Relaxed structures: Li3Te4VO12

In Li3Te4VO12, every V atom was replaced by Nb, Sb or Ta. Each began in the structure of Li3Te4VO12, and the atoms and the lattice relaxed within its symmetry.

Li3Te4VO12 (P1), relaxed in PBE (VASP):
20
Lattice="5.6212 -0.1395 -0.0249 -0.8201 6.4867 -0.0616 -0.2936 -0.8907 7.9083" pbc="T T T"
O 0.905 5.801 0.38
O 0.425 1.933 0.76
O 3.839 2.865 1.907
Li 2.555 -0.088 2.072
O 4.552 0.169 2.107
V 5.198 1.94 2.258
O 0.613 3.442 3.158
O 1.584 1.01 3.308
Te 5.105 -0.542 4.038
Te 2.171 2.687 4.002
O 4.699 1.344 4.264
O 2.583 5.253 4.423
Li 2.317 -0.482 5.869
O 1.34 2.645 5.854
O 0.365 -0.331 6.051
Li -0.549 1.957 6.135
O 3.236 0.811 6.919
O 3.989 3.382 6.915
Te 2.452 2.379 7.524
Te -1.055 5.504 7.739
